Relaxed structures: AlB2N3

Biaxial strain was applied to AlB2N3 in the (001) plane. Positive strain is tensile. Indices refer to the conventional cell of the ordered crystal (Cm). The atoms and the rest of the lattice relaxed, so that the only stress is the imposed one.

AlB2N3 (Cm), -1% biaxial strain in the (001) plane, relaxed in r2SCAN+rVV10 (VASP):
{"group": "Cm", "cell": {"a": 5.671, "b": 2.603, "c": 7.011, "beta": 102.18}, "sites": [["Al", "2a", 0.2606, 0, 0.6863], ["B", "2a", 0.0412, 0, 0.0063], ["B", "2a", 0.1421, 0.5, 0.3218], ["N", "2a", 0.075, 0.5, 0.107], ["N", "2a", 0.1751, 0, 0.4207], ["N", "2a", 0.4763, 0.5, 0.7904]]}

AlB2N3 (Cm), -1% biaxial strain in the (001) plane, relaxed in rev-vdW-DF2 (Quantum ESPRESSO):
{"group": "Cm", "cell": {"a": 5.709, "b": 2.614, "c": 7.047, "beta": 101.93}, "sites": [["Al", "2a", 0.2604, 0, 0.6861], ["B", "2a", 0.0406, 0, 0.0066], ["B", "2a", 0.1425, 0.5, 0.3214], ["N", "2a", 0.075, 0.5, 0.1072], ["N", "2a", 0.1759, 0, 0.4199], ["N", "2a", 0.4759, 0.5, 0.7912]]}

AlB2N3 (Cm), -1% biaxial strain in the (001) plane, relaxed in LDA (SIESTA):
{"group": "Cm", "cell": {"a": 5.595, "b": 2.601, "c": 6.931, "beta": 99.78}, "sites": [["Al", "2a", 0.2616, 0, 0.6857], ["B", "2a", 0.0341, 0, 0.007], ["B", "2a", 0.1454, 0.5, 0.3217], ["N", "2a", 0.0729, 0.5, 0.1072], ["N", "2a", 0.1848, 0, 0.4202], ["N", "2a", 0.4715, 0.5, 0.7907]]}

AlB2N3 (Cm), +1% biaxial strain in the (001) plane, relaxed in r2SCAN+rVV10 (VASP):
{"group": "Cm", "cell": {"a": 5.786, "b": 2.655, "c": 6.988, "beta": 102.57}, "sites": [["Al", "2a", 0.2624, 0, 0.6876], ["B", "2a", 0.041, 0, 0.0064], ["B", "2a", 0.1422, 0.5, 0.3224], ["N", "2a", 0.0744, 0.5, 0.1065], ["N", "2a", 0.1749, 0, 0.4203], ["N", "2a", 0.4753, 0.5, 0.7893]]}

AlB2N3 (Cm), +1% biaxial strain in the (001) plane, relaxed in rev-vdW-DF2 (Quantum ESPRESSO):
{"group": "Cm", "cell": {"a": 5.824, "b": 2.666, "c": 7.024, "beta": 102.36}, "sites": [["Al", "2a", 0.2622, 0, 0.6874], ["B", "2a", 0.0406, 0, 0.0067], ["B", "2a", 0.1425, 0.5, 0.322], ["N", "2a", 0.0745, 0.5, 0.1066], ["N", "2a", 0.1754, 0, 0.4195], ["N", "2a", 0.4751, 0.5, 0.7901]]}

AlB2N3 (Cm), +1% biaxial strain in the (001) plane, relaxed in LDA (SIESTA):
{"group": "Cm", "cell": {"a": 5.706, "b": 2.654, "c": 6.938, "beta": 101.19}, "sites": [["Al", "2a", 0.2621, 0, 0.687], ["B", "2a", 0.0372, 0, 0.007], ["B", "2a", 0.1447, 0.5, 0.3226], ["N", "2a", 0.0736, 0.5, 0.1065], ["N", "2a", 0.1806, 0, 0.42], ["N", "2a", 0.4721, 0.5, 0.7894]]}

AlB2N3 (Cm), +2% biaxial strain in the (001) plane, relaxed in r2SCAN+rVV10 (VASP):
{"group": "Cm", "cell": {"a": 5.842, "b": 2.682, "c": 6.977, "beta": 102.72}, "sites": [["Al", "2a", 0.2635, 0, 0.6881], ["B", "2a", 0.0408, 0, 0.0064], ["B", "2a", 0.1423, 0.5, 0.3226], ["N", "2a", 0.0742, 0.5, 0.1062], ["N", "2a", 0.1749, 0, 0.4202], ["N", "2a", 0.4747, 0.5, 0.7888]]}

AlB2N3 (Cm), +2% biaxial strain in the (001) plane, relaxed in rev-vdW-DF2 (Quantum ESPRESSO):
{"group": "Cm", "cell": {"a": 5.881, "b": 2.693, "c": 7.009, "beta": 102.42}, "sites": [["Al", "2a", 0.2633, 0, 0.6879], ["B", "2a", 0.0401, 0, 0.0068], ["B", "2a", 0.1427, 0.5, 0.3223], ["N", "2a", 0.0741, 0.5, 0.1064], ["N", "2a", 0.1757, 0, 0.4194], ["N", "2a", 0.4743, 0.5, 0.7897]]}

AlB2N3 (Cm), +2% biaxial strain in the (001) plane, relaxed in LDA (SIESTA):
{"group": "Cm", "cell": {"a": 5.762, "b": 2.68, "c": 6.935, "beta": 101.66}, "sites": [["Al", "2a", 0.2628, 0, 0.6876], ["B", "2a", 0.038, 0, 0.007], ["B", "2a", 0.1444, 0.5, 0.3229], ["N", "2a", 0.0736, 0.5, 0.1062], ["N", "2a", 0.1793, 0, 0.4198], ["N", "2a", 0.4722, 0.5, 0.7889]]}

AlB2N3 (Cm), +2% biaxial strain in the (001) plane, other dimensions held, relaxed in r2SCAN+rVV10 (VASP):
{"group": "Cm", "cell": {"a": 5.843, "b": 2.682, "c": 7.007, "beta": 102.64}, "sites": [["Al", "2a", 0.2635, 0, 0.6878], ["B", "2a", 0.0407, 0, 0.0065], ["B", "2a", 0.1423, 0.5, 0.3224], ["N", "2a", 0.0742, 0.5, 0.1064], ["N", "2a", 0.175, 0, 0.4201], ["N", "2a", 0.4746, 0.5, 0.7893]]}

AlB2N3 (Cm), +2% biaxial strain in the (001) plane, other dimensions held, relaxed in rev-vdW-DF2 (Quantum ESPRESSO):
{"group": "Cm", "cell": {"a": 5.882, "b": 2.693, "c": 7.042, "beta": 102.41}, "sites": [["Al", "2a", 0.2633, 0, 0.6875], ["B", "2a", 0.0402, 0, 0.0068], ["B", "2a", 0.1426, 0.5, 0.322], ["N", "2a", 0.0742, 0.5, 0.1066], ["N", "2a", 0.1756, 0, 0.4193], ["N", "2a", 0.4744, 0.5, 0.7902]]}

AlB2N3 (Cm), +2% biaxial strain in the (001) plane, other dimensions held, relaxed in LDA (SIESTA):
{"group": "Cm", "cell": {"a": 5.763, "b": 2.68, "c": 6.943, "beta": 100.83}, "sites": [["Al", "2a", 0.2636, 0, 0.6872], ["B", "2a", 0.0361, 0, 0.0072], ["B", "2a", 0.145, 0.5, 0.3225], ["N", "2a", 0.0729, 0.5, 0.1064], ["N", "2a", 0.1815, 0, 0.4196], ["N", "2a", 0.4712, 0.5, 0.7895]]}
